Relaxed structures: Sb2Te3

In Sb2Te3, every Sb atom was replaced by In or Bi. Each began in the structure of Sb2Te3, and the atoms and the lattice relaxed within its symmetry.

In2Te3 (R-3m), held on the lattice of Sb2Te3, relaxed in r2SCAN+D3(BJ) (VASP):
{"group": "R-3m", "cell": {"a": 4.28, "c": 30.919}, "sites": [["In", "6c", 0, 0, 0.3978], ["Te", "3a", 0, 0, 0], ["Te", "6c", 0, 0, 0.2208]]}

In2Te3 (R-3m), held on the lattice of Sb2Te3, relaxed in rev-vdW-DF2 (VASP):
{"group": "R-3m", "cell": {"a": 4.32, "c": 30.334}, "sites": [["In", "6c", 0, 0, 0.3993], ["Te", "3a", 0, 0, 0], ["Te", "6c", 0, 0, 0.2168]]}

In2Te3 (R-3m), held on the lattice of Sb2Te3, relaxed in LDA (CP2K):
{"group": "R-3m", "cell": {"a": 4.277, "c": 29.669}, "sites": [["In", "6c", 0, 0, 0.3991], ["Te", "3a", 0, 0, 0], ["Te", "6c", 0, 0, 0.2169]]}
